Relaxed structures: PbSnS2

The outermost plane of Pb on both faces of a (10-10) film of PbSnS2 was replaced by Zn, Sr or Hg. The film has 28 atoms in its cell. They relaxed, at the in-plane lattice that an earlier step gave it.

A (10-10) film of PbSnS2, about 8 Å thick ({211} on the underlying cubic axes), relaxed in PBEsol:
28
Lattice="4.1115 0 0 0 20.1747 0 0 0 20.1215" pbc="T T F"
Pb 2.056 10.73 6.677
S 2.056 15.487 6.717
Sn 2.056 19.942 6.714
S 2.056 5.106 7.023
Sn 0 17.075 7.382
S 0 1.315 7.488
S 0 12.112 7.867
Pb 0 6.444 8.22
S 2.056 8.784 8.419
Sn 2.056 3.123 8.681
Pb 2.056 14.016 8.847
S 2.056 18.612 8.915
S 0 15.862 9.853
Sn 0 0 10.061
Pb 0 10.087 10.061
S 0 4.312 10.269
S 2.056 1.562 11.207
Pb 2.056 6.159 11.274
Sn 2.056 17.051 11.441
S 2.056 11.391 11.702
Pb 0 13.731 11.902
S 0 8.062 12.255
S 0 18.86 12.633
Sn 0 3.099 12.739
S 2.056 15.069 13.098
Sn 2.056 0.232 13.407
S 2.056 4.687 13.404
Pb 2.056 9.444 13.444

A (10-10) film of PbSnS2, about 8 Å thick ({211} on the underlying cubic axes), relaxed in r2SCAN:
28
Lattice="4.1115 0 0 0 20.1747 0 0 0 20.1215" pbc="T T F"
Pb 2.056 10.626 6.566
S 2.056 15.375 6.637
Sn 2.056 20.043 6.599
S 2.056 4.983 6.982
Sn 0 16.989 7.273
S 0 1.374 7.443
S 0 12.022 7.744
Pb 0 6.372 8.142
S 2.056 8.759 8.395
Sn 2.056 3.111 8.741
Pb 2.056 13.928 8.775
S 2.056 18.666 8.754
S 0 15.809 9.788
Sn 0 0 10.061
Pb 0 10.087 10.061
S 0 4.366 10.333
Pb 2.056 6.247 11.346
S 2.056 1.509 11.367
Sn 2.056 17.063 11.381
S 2.056 11.416 11.726
Pb 0 13.803 11.979
S 0 8.152 12.377
S 0 18.801 12.678
Sn 0 3.185 12.848
S 2.056 15.192 13.14
Sn 2.056 0.132 13.522
S 2.056 4.799 13.485
Pb 2.056 9.549 13.556

A (10-10) film of PbSnS2, about 8 Å thick ({211} on the underlying cubic axes), with Zn for the outermost Pb, relaxed in PBEsol:
28
Lattice="4.1115 0 0 0 20.1747 0 0 0 19.7675" pbc="T T F"
S 2.056 15.683 6.269
Sn 2.056 20.16 6.503
Sn 0 17.247 7.01
S 2.056 5.218 7.144
S 0 1.48 7.387
Zn 2.056 10.872 7.373
S 0 11.978 7.444
S 2.056 8.8 8.201
Pb 2.056 14.156 8.339
Pb 0 6.539 8.36
S 2.056 18.704 8.615
Sn 2.056 3.169 8.696
S 0 15.903 9.393
Sn 0 0 9.884
Pb 0 10.087 9.884
S 0 4.271 10.374
Sn 2.056 17.005 11.072
S 2.056 1.471 11.153
Pb 2.056 6.018 11.428
Pb 0 13.635 11.407
S 2.056 11.375 11.567
S 0 8.196 12.323
Zn 2.056 9.303 12.394
S 0 18.695 12.381
S 2.056 14.957 12.623
Sn 0 2.928 12.757
Sn 2.056 0.015 13.264
S 2.056 4.491 13.499

A (10-10) film of PbSnS2, about 8 Å thick ({211} on the underlying cubic axes), with Zn for the outermost Pb, relaxed in r2SCAN:
28
Lattice="4.1115 0 0 0 20.1747 0 0 0 19.7675" pbc="T T F"
S 2.056 15.563 6.199
Sn 2.056 0.085 6.392
Sn 0 17.16 6.903
S 2.056 5.094 7.079
S 0 1.539 7.34
Zn 2.056 10.785 7.267
S 0 11.888 7.317
S 2.056 8.758 8.201
Pb 0 6.462 8.273
Pb 2.056 14.08 8.292
S 2.056 18.768 8.458
Sn 2.056 3.148 8.729
S 0 15.863 9.332
Sn 0 0 9.884
Pb 0 10.087 9.884
S 0 4.312 10.435
Sn 2.056 17.026 11.039
S 2.056 1.407 11.309
Pb 2.056 6.094 11.476
Pb 0 13.713 11.494
S 2.056 11.416 11.566
S 0 18.636 12.428
S 0 8.286 12.451
Zn 2.056 9.39 12.501
S 2.056 15.081 12.688
Sn 0 3.015 12.864
Sn 2.056 20.09 13.376
S 2.056 4.611 13.568

A (10-10) film of PbSnS2, about 8 Å thick ({211} on the underlying cubic axes), with Sr for the outermost Pb, relaxed in PBEsol:
28
Lattice="4.1115 0 0 0 20.1747 0 0 0 19.7675" pbc="T T F"
Sr 2.056 10.9 6.51
Sn 2.056 19.926 6.518
S 2.056 15.444 6.561
S 2.056 5.182 6.908
Sn 0 17.075 7.214
S 0 1.291 7.283
S 0 12.223 7.719
Pb 0 6.506 8.143
S 2.056 8.792 8.183
Sn 2.056 3.115 8.481
S 2.056 18.619 8.72
Pb 2.056 14.07 8.759
S 0 15.97 9.682
Sn 0 0 9.884
Pb 0 10.087 9.884
S 0 4.204 10.086
S 2.056 1.556 11.047
Pb 2.056 6.104 11.008
Sn 2.056 17.059 11.287
S 2.056 11.382 11.584
Pb 0 13.669 11.625
S 0 7.952 12.049
S 0 18.884 12.485
Sn 0 3.099 12.553
S 2.056 14.993 12.86
Sn 2.056 0.249 13.249
S 2.056 4.73 13.207
Sr 2.056 9.275 13.257

A (10-10) film of PbSnS2, about 8 Å thick ({211} on the underlying cubic axes), with Sr for the outermost Pb, relaxed in r2SCAN:
28
Lattice="4.1115 0 0 0 20.1747 0 0 0 19.7675" pbc="T T F"
Sr 2.056 10.737 6.388
S 2.056 15.407 6.372
Sn 2.056 20.128 6.364
S 2.056 5.066 6.969
Sn 0 17.059 7.024
S 0 1.423 7.246
S 0 12.132 7.547
Pb 0 6.419 8.202
S 2.056 8.727 8.204
S 2.056 18.729 8.489
Sn 2.056 3.092 8.623
Pb 2.056 14.025 8.557
S 0 15.956 9.506
Sn 0 0 9.884
Pb 0 10.087 9.884
S 0 4.219 10.262
Sn 2.056 17.082 11.144
Pb 2.056 6.15 11.21
S 2.056 1.446 11.279
S 2.056 11.447 11.563
Pb 0 13.756 11.566
S 0 8.043 12.22
S 0 18.752 12.522
Sn 0 3.116 12.743
S 2.056 15.109 12.799
Sn 2.056 0.047 13.404
S 2.056 4.768 13.395
Sr 2.056 9.437 13.379

A (10-10) film of PbSnS2, about 8 Å thick ({211} on the underlying cubic axes), with Hg for the outermost Pb, relaxed in PBEsol:
28
Lattice="4.1115 0 0 0 20.1747 0 0 0 19.7675" pbc="T T F"
S 2.056 4.779 6.497
Sn 2.056 19.849 6.584
S 2.056 15.394 6.667
S 0 1.251 7.307
Hg 2.056 10.564 7.32
S 0 11.979 7.323
Sn 0 16.923 7.352
Pb 0 6.281 7.485
Sn 2.056 3.131 8.432
S 2.056 8.411 8.549
Pb 2.056 13.809 8.746
S 2.056 18.556 8.824
Sn 0 0 9.884
S 0 4.589 9.868
Pb 0 10.087 9.884
S 0 15.586 9.9
S 2.056 1.618 10.943
Pb 2.056 6.365 11.021
S 2.056 11.764 11.218
Sn 2.056 17.044 11.336
Pb 0 13.893 12.282
Sn 0 3.251 12.416
S 0 8.196 12.445
Hg 2.056 9.611 12.447
S 0 18.924 12.46
S 2.056 4.78 13.101
Sn 2.056 0.326 13.183
S 2.056 15.395 13.271

A (10-10) film of PbSnS2, about 8 Å thick ({211} on the underlying cubic axes), with Hg for the outermost Pb, relaxed in r2SCAN:
28
Lattice="4.1115 0 0 0 20.1747 0 0 0 19.7675" pbc="T T F"
S 2.056 4.766 6.301
Sn 2.056 0.014 6.445
S 2.056 15.639 6.75
Sn 0 17.283 6.791
Pb 0 6.462 7.058
Hg 2.056 10.482 7.233
S 0 11.891 7.224
S 0 1.455 7.36
Sn 2.056 3.399 8.383
S 2.056 18.664 8.547
S 2.056 8.374 8.561
Pb 2.056 13.793 8.769
S 0 5.055 9.5
Sn 0 0 9.884
Pb 0 10.087 9.884
S 0 15.12 10.268
Pb 2.056 6.382 10.999
S 2.056 1.51 11.22
S 2.056 11.8 11.206
Sn 2.056 16.776 11.385
S 0 18.719 12.407
S 0 8.283 12.544
Hg 2.056 9.693 12.534
Pb 0 13.712 12.71
Sn 0 2.891 12.976
S 2.056 4.536 13.017
Sn 2.056 20.16 13.323
S 2.056 15.409 13.467
